Relaxed structures: In5PSb4

In In5PSb4, every In atom was replaced by Al or Ga. Each began in the structure of In5PSb4, and the atoms and the lattice relaxed within its symmetry.

In5PSb4 (Imm2), relaxed in PBEsol:
{"group": "Imm2", "cell": {"a": 4.528, "b": 22.618, "c": 6.359}, "sites": [["In", "2a", 0, 0, 0.9642], ["In", "4d", 0, 0.2009, 0.0097], ["In", "4d", 0, 0.4097, 0.0085], ["P", "2b", 0, 0.5, 0.2517], ["Sb", "4d", 0, 0.096, 0.2479], ["Sb", "4d", 0, 0.3047, 0.2509]]}

Al5PSb4 (Imm2), relaxed in r2SCAN:
{"group": "Imm2", "cell": {"a": 4.267, "b": 21.366, "c": 6.017}, "sites": [["Al", "2a", 0, 0, 0.9615], ["Al", "4d", 0, 0.2003, 0.0095], ["Al", "4d", 0, 0.4105, 0.011], ["P", "2b", 0, 0.5, 0.2503], ["Sb", "4d", 0, 0.0954, 0.2483], ["Sb", "4d", 0, 0.3047, 0.2502]]}

Ga5PSb4 (Imm2), relaxed in r2SCAN:
{"group": "Imm2", "cell": {"a": 4.251, "b": 21.213, "c": 5.969}, "sites": [["Ga", "2a", 0, 0, 0.9629], ["Ga", "4d", 0, 0.2006, 0.0091], ["Ga", "4d", 0, 0.4102, 0.01], ["P", "2b", 0, 0.5, 0.2487], ["Sb", "4d", 0, 0.0958, 0.2488], ["Sb", "4d", 0, 0.3045, 0.2513]]}

Ga5PSb4 (Imm2), relaxed in PBEsol:
{"group": "Imm2", "cell": {"a": 4.24, "b": 21.144, "c": 5.945}, "sites": [["Ga", "2a", 0, 0, 0.0385], ["Ga", "4d", 0, 0.2007, 0.9903], ["Ga", "4d", 0, 0.4105, 0.9901], ["P", "2b", 0, 0.5, 0.7503], ["Sb", "4d", 0, 0.0957, 0.7514], ["Sb", "4d", 0, 0.3048, 0.7489]]}

Ga5PSb4 (Imm2), held on the lattice of In5PSb4, relaxed in r2SCAN:
{"group": "Imm2", "cell": {"a": 4.55, "b": 22.749, "c": 6.402}, "sites": [["Ga", "2a", 0, 0, 0.9684], ["Ga", "4d", 0, 0.1999, 0.0068], ["Ga", "4d", 0, 0.4104, 0.0101], ["P", "2b", 0, 0.5, 0.2424], ["Sb", "4d", 0, 0.0961, 0.2499], ["Sb", "4d", 0, 0.3037, 0.2528]]}

Ga5PSb4 (Imm2), held on the lattice of In5PSb4, relaxed in PBEsol:
{"group": "Imm2", "cell": {"a": 4.528, "b": 22.617, "c": 6.359}, "sites": [["Ga", "2a", 0, 0, 0.0338], ["Ga", "4d", 0, 0.1999, 0.9924], ["Ga", "4d", 0, 0.4105, 0.9898], ["P", "2b", 0, 0.5, 0.7567], ["Sb", "4d", 0, 0.096, 0.7499], ["Sb", "4d", 0, 0.3039, 0.7476]]}
